Relaxed structures: Ti2I5Br

Superlattices of Ti2I5Br and Hf2I5Br were built with (100) interfaces. Each has n planes of Ti and then n of Hf, and n was varied. Indices refer to the conventional cell of the ordered crystal (Amm2). On the hexagonal axes of the simpler crystal in which Br and I aren't told apart, (100) is of the type {0001}. Each stands free: its atoms and lattice relaxed, so the two kinds of layer share one in-plane lattice. The two pure crystals are given unstrained, in the same structure.

Ti2I5Br (Amm2), relaxed in rev-vdW-DF2 (VASP):
{"group": "Amm2", "cell": {"a": 6.292, "b": 12.336, "c": 6.974}, "sites": [["Br", "2b", 0.5, 0, 0.6964], ["I", "2a", 0, 0, 0.3186], ["I", "4d", 0, 0.1558, 0.8298], ["I", "4e", 0.5, 0.1651, 0.1634], ["Ti", "4c", 0.2712, 0, 0.9989]]}
